Relaxed structures: Al3Ge

In Al3Ge, every Ge atom was replaced by Si or Sn. Each began in the structure of Al3Ge, and the atoms and the lattice relaxed within its symmetry.

Al3Ge (Pm-3m), relaxed in r2SCAN (our DFT code):
{"group": "Pm-3m", "cell": {"a": 4.043}, "sites": [["Al", "3c", 0, 0.5, 0.5], ["Ge", "1a", 0, 0, 0]]}

Al3Ge (Pm-3m), relaxed in PBEsol (our DFT code):
{"group": "Pm-3m", "cell": {"a": 4.058}, "sites": [["Al", "3c", 0, 0.5, 0.5], ["Ge", "1a", 0, 0, 0]]}

Al3Ge (Pm-3m), relaxed in PBEsol+D3(BJ) (GPAW):
{"group": "Pm-3m", "cell": {"a": 4.009}, "sites": [["Al", "3c", 0, 0.5, 0.5], ["Ge", "1a", 0, 0, 0]]}

Al3Ge (Pm-3m), relaxed in vdW-DF2 (VASP):
{"group": "Pm-3m", "cell": {"a": 4.222}, "sites": [["Al", "3c", 0, 0.5, 0.5], ["Ge", "1a", 0, 0, 0]]}

Al3Ge (Pm-3m), relaxed in r2SCAN+D3(BJ) (our DFT code):
{"group": "Pm-3m", "cell": {"a": 4.016}, "sites": [["Al", "3c", 0, 0.5, 0.5], ["Ge", "1a", 0, 0, 0]]}

Al3Ge (Pm-3m), relaxed in LDA (CP2K):
{"group": "Pm-3m", "cell": {"a": 4.019}, "sites": [["Al", "3c", 0, 0.5, 0.5], ["Ge", "1a", 0, 0, 0]]}

Al3Si (Pm-3m), relaxed in r2SCAN (our DFT code):
{"group": "Pm-3m", "cell": {"a": 3.947}, "sites": [["Al", "3c", 0, 0.5, 0.5], ["Si", "1a", 0, 0, 0]]}

Al3Si (Pm-3m), relaxed in PBEsol (our DFT code):
{"group": "Pm-3m", "cell": {"a": 3.967}, "sites": [["Al", "3c", 0, 0.5, 0.5], ["Si", "1a", 0, 0, 0]]}

Al3Si (Pm-3m), relaxed in PBEsol+D3(BJ) (GPAW):
{"group": "Pm-3m", "cell": {"a": 3.917}, "sites": [["Al", "3c", 0, 0.5, 0.5], ["Si", "1a", 0, 0, 0]]}

Al3Si (Pm-3m), relaxed in vdW-DF2 (VASP):
{"group": "Pm-3m", "cell": {"a": 4.075}, "sites": [["Al", "3c", 0, 0.5, 0.5], ["Si", "1a", 0, 0, 0]]}

Al3Si (Pm-3m), relaxed in r2SCAN+D3(BJ) (our DFT code):
{"group": "Pm-3m", "cell": {"a": 3.918}, "sites": [["Al", "3c", 0, 0.5, 0.5], ["Si", "1a", 0, 0, 0]]}

Al3Si (Pm-3m), relaxed in LDA (CP2K):
{"group": "Pm-3m", "cell": {"a": 3.926}, "sites": [["Al", "3c", 0, 0.5, 0.5], ["Si", "1a", 0, 0, 0]]}

Al3Sn (Pm-3m), relaxed in r2SCAN (our DFT code):
{"group": "Pm-3m", "cell": {"a": 4.225}, "sites": [["Al", "3c", 0, 0.5, 0.5], ["Sn", "1a", 0, 0, 0]]}

Al3Sn (Pm-3m), relaxed in PBEsol (our DFT code):
{"group": "Pm-3m", "cell": {"a": 4.237}, "sites": [["Al", "3c", 0, 0.5, 0.5], ["Sn", "1a", 0, 0, 0]]}

Al3Sn (Pm-3m), relaxed in PBEsol+D3(BJ) (GPAW):
{"group": "Pm-3m", "cell": {"a": 4.178}, "sites": [["Al", "3c", 0, 0.5, 0.5], ["Sn", "1a", 0, 0, 0]]}

Al3Sn (Pm-3m), relaxed in vdW-DF2 (VASP):
{"group": "Pm-3m", "cell": {"a": 4.474}, "sites": [["Al", "3c", 0, 0.5, 0.5], ["Sn", "1a", 0, 0, 0]]}

Al3Sn (Pm-3m), relaxed in r2SCAN+D3(BJ) (our DFT code):
{"group": "Pm-3m", "cell": {"a": 4.195}, "sites": [["Al", "3c", 0, 0.5, 0.5], ["Sn", "1a", 0, 0, 0]]}

Al3Sn (Pm-3m), relaxed in LDA (CP2K):
{"group": "Pm-3m", "cell": {"a": 4.194}, "sites": [["Al", "3c", 0, 0.5, 0.5], ["Sn", "1a", 0, 0, 0]]}

Al3Si (Pm-3m), held on the lattice of Al3Ge, relaxed in r2SCAN (our DFT code):
{"group": "Pm-3m", "cell": {"a": 4.043}, "sites": [["Al", "3c", 0, 0.5, 0.5], ["Si", "1a", 0, 0, 0]]}

Al3Si (Pm-3m), held on the lattice of Al3Ge, relaxed in PBEsol (our DFT code):
{"group": "Pm-3m", "cell": {"a": 4.058}, "sites": [["Al", "3c", 0, 0.5, 0.5], ["Si", "1a", 0, 0, 0]]}

Al3Si (Pm-3m), held on the lattice of Al3Ge, relaxed in PBEsol+D3(BJ) (GPAW):
{"group": "Pm-3m", "cell": {"a": 4.009}, "sites": [["Al", "3c", 0, 0.5, 0.5], ["Si", "1a", 0, 0, 0]]}

Al3Si (Pm-3m), held on the lattice of Al3Ge, relaxed in vdW-DF2 (VASP):
{"group": "Pm-3m", "cell": {"a": 4.222}, "sites": [["Al", "3c", 0, 0.5, 0.5], ["Si", "1a", 0, 0, 0]]}

Al3Si (Pm-3m), held on the lattice of Al3Ge, relaxed in r2SCAN+D3(BJ) (our DFT code):
{"group": "Pm-3m", "cell": {"a": 4.016}, "sites": [["Al", "3c", 0, 0.5, 0.5], ["Si", "1a", 0, 0, 0]]}

Al3Si (Pm-3m), held on the lattice of Al3Ge, relaxed in LDA (CP2K):
{"group": "Pm-3m", "cell": {"a": 4.019}, "sites": [["Al", "3c", 0, 0.5, 0.5], ["Si", "1a", 0, 0, 0]]}
